Relaxed structures: BeZn2S3

In BeZn2S3, one Be atom in 5 was replaced by Al or Cu. All runs used one cell of 30 atoms, in which the atoms and the lattice relaxed.

BeZn2S3 (Imm2), relaxed in r2SCAN+D4:
{"group": "Imm2", "cell": {"a": 3.66, "b": 11.0, "c": 5.222}, "sites": [["Be", "2b", 0, 0.5, 0.9977], ["S", "2a", 0, 0, 0.7178], ["S", "4d", 0, 0.3435, 0.7682], ["Zn", "4d", 0, 0.1632, 0.9991]]}

Al substituting for Be in BeZn2S3 (Imm2), 1 in 5, relaxed in r2SCAN:
30
Lattice="5.5774 5.5756 2.616 -5.5774 5.5756 -2.616 -7.4323 0 5.2227" pbc="T T T"
Al -5.58 5.576 -2.538
S -3.571 5.576 -1.414
Zn -3.706 3.711 0.018
Zn -0.004 3.797 0.008
Zn -3.706 7.44 0.018
Zn -0.004 7.354 0.008
S -5.565 3.841 1.392
S -1.853 3.834 1.404
S 1.853 3.838 1.398
S -5.565 7.31 1.392
S -1.853 7.317 1.404
S 1.853 7.313 1.398
Zn -5.536 1.824 2.564
Zn -1.853 1.868 2.643
Be -9.208 5.576 2.576
Be -5.55 5.576 2.598
Be -1.88 5.576 2.599
Be 1.774 5.576 2.583
Zn -5.536 9.327 2.564
Zn -1.853 9.283 2.643
S -7.395 5.576 3.735
S -3.718 5.576 3.744
S -0.04 5.576 3.744
S 3.571 5.576 3.823
S -3.721 1.74 4.011
S -7.438 1.82 3.95
S -7.438 9.332 3.95
S -3.721 9.411 4.011
Zn -3.76 3.755 5.182
Zn -3.76 7.396 5.182

Al substituting for Be in BeZn2S3 (Imm2), 1 in 5, relaxed in PBEsol:
30
Lattice="5.5517 5.5363 2.5984 -5.5517 5.5363 -2.5984 -7.3984 0 5.1882" pbc="T T T"
Al -5.554 5.536 -2.499
S -3.525 5.536 -1.403
Zn -3.69 3.686 0.015
Zn -0.005 3.767 0.007
Zn -0.005 7.305 0.007
Zn -3.69 7.386 0.015
S -5.538 3.816 1.383
S -1.845 3.807 1.394
S 1.843 3.812 1.387
S -5.538 7.256 1.383
S -1.845 7.265 1.394
S 1.843 7.261 1.387
Zn -5.51 1.81 2.548
Zn -5.51 9.263 2.548
Zn -1.844 1.854 2.625
Be -9.155 5.536 2.561
Be -5.522 5.536 2.585
Be -1.875 5.536 2.583
Be 1.756 5.536 2.569
Zn -1.844 9.219 2.625
S -7.353 5.536 3.706
S -3.7 5.536 3.714
S -0.048 5.536 3.713
S 3.526 5.536 3.802
S -7.403 1.812 3.917
S -7.403 9.261 3.917
S -3.704 1.728 3.984
S -3.704 9.344 3.984
Zn -3.743 3.73 5.15
Zn -3.743 7.342 5.15

Al substituting for Be in BeZn2S3 (Imm2), 1 in 5, relaxed in r2SCAN+D4:
30
Lattice="5.5564 5.5555 2.6057 -5.5564 5.5555 -2.6057 -7.4048 0 5.2032" pbc="T T T"
Al -5.559 5.556 -2.529
S -3.556 5.556 -1.408
Zn -3.692 3.698 0.017
Zn -0.004 3.784 0.007
Zn -0.004 7.327 0.007
Zn -3.692 7.413 0.017
S -5.543 3.829 1.388
S -1.846 3.82 1.4
S 1.846 3.825 1.393
S -5.543 7.282 1.388
S -1.846 7.291 1.4
S 1.846 7.286 1.393
Zn -5.515 1.818 2.554
Zn -1.846 1.861 2.633
Be -9.173 5.556 2.568
Be -5.53 5.556 2.59
Be -1.874 5.556 2.59
Be 1.766 5.556 2.575
Zn -5.515 9.293 2.554
Zn -1.846 9.25 2.633
S -7.367 5.556 3.72
S -3.704 5.556 3.73
S -0.041 5.556 3.729
S 3.556 5.556 3.809
S -7.41 1.815 3.934
S -7.41 9.296 3.934
S -3.708 1.733 3.997
S -3.708 9.378 3.997
Zn -3.747 3.741 5.162
Zn -3.747 7.37 5.162

Cu substituting for Be in BeZn2S3 (Imm2), 1 in 5, spin-polarized, relaxed in r2SCAN:
30
Lattice="5.5742 5.5771 2.5975 -5.5742 5.5771 -2.5975 -7.4334 0 5.1975" pbc="T T T"
Cu -5.571 5.577 -2.514
S -3.555 5.577 -1.444
Zn -3.687 3.742 -0.015
Zn -3.687 7.412 -0.015
S -5.559 3.843 1.354
S -1.85 3.839 1.399
S 1.847 3.842 1.396
S -5.559 7.311 1.354
S -1.85 7.315 1.399
S 1.847 7.312 1.396
Zn -5.585 1.847 2.59
Zn -1.87 1.836 2.593
Be -9.223 5.577 2.568
Be -5.549 5.577 2.564
Be -1.881 5.577 2.6
Be 1.783 5.577 2.603
Zn -5.585 9.307 2.59
Zn -1.87 9.318 2.593
S -7.388 5.577 3.7
S -3.72 5.577 3.744
S -0.051 5.577 3.752
S 3.565 5.577 3.764
S -3.725 1.752 3.979
S -7.438 1.863 3.97
S -7.438 9.291 3.97
S -3.725 9.403 3.979
Zn -3.727 3.748 5.204
Zn -7.433 3.805 5.193
Zn -7.433 7.349 5.193
Zn -3.727 7.406 5.204

Cu substituting for Be in BeZn2S3 (Imm2), 1 in 5, spin-polarized, relaxed in PBEsol (doubtful):
30
Lattice="5.5234 5.503 2.6078 -5.5234 5.503 -2.6078 -7.358 0 5.2017" pbc="T T T"
Cu -5.521 5.503 -2.543
S -3.546 5.503 -1.43
Zn -3.645 3.698 -0.006
Zn -3.645 7.308 -0.006
S -5.505 3.796 1.359
S -1.824 3.776 1.408
S 1.835 3.786 1.399
S -5.505 7.21 1.359
S -1.824 7.23 1.408
S 1.835 7.22 1.399
Zn -5.527 1.817 2.578
Zn -1.851 1.797 2.613
Be -9.154 5.503 2.593
Be -5.495 5.503 2.579
Be -1.852 5.503 2.601
Be 1.791 5.503 2.614
Zn -5.527 9.19 2.578
Zn -1.851 9.209 2.613
S -7.319 5.503 3.711
S -3.682 5.503 3.735
S -0.037 5.503 3.741
S 3.55 5.503 3.785
S -7.368 1.81 3.937
S -7.368 9.196 3.937
S -3.7 1.717 3.988
S -3.7 9.289 3.988
Zn -7.355 3.727 5.198
Zn -3.691 3.696 5.196
Zn -7.355 7.279 5.198
Zn -3.691 7.31 5.196

Cu substituting for Be in BeZn2S3 (Imm2), 1 in 5, spin-polarized, relaxed in r2SCAN+D4:
30
Lattice="5.5527 5.556 2.5873 -5.5527 5.556 -2.5873 -7.4051 0 5.1779" pbc="T T T"
Cu -5.549 5.556 -2.502
S -3.54 5.556 -1.439
Zn -3.673 3.728 -0.017
Zn -3.673 7.384 -0.017
S -5.537 3.829 1.349
S -5.537 7.283 1.349
S -1.843 3.825 1.395
S 1.84 3.828 1.391
S -1.843 7.286 1.395
S 1.84 7.283 1.391
Zn -5.563 1.841 2.579
Zn -1.862 1.829 2.582
Be -9.186 5.556 2.558
Be -5.526 5.556 2.556
Be -1.874 5.556 2.591
Be 1.774 5.556 2.594
Zn -5.563 9.271 2.579
Zn -1.862 9.283 2.582
S -7.359 5.556 3.684
S -3.706 5.556 3.729
S -0.052 5.556 3.738
S 3.55 5.556 3.75
S -3.71 1.745 3.964
S -7.409 1.855 3.956
S -7.409 9.257 3.956
S -3.71 9.367 3.964
Zn -3.713 3.734 5.183
Zn -7.405 3.792 5.173
Zn -7.405 7.32 5.173
Zn -3.713 7.378 5.183
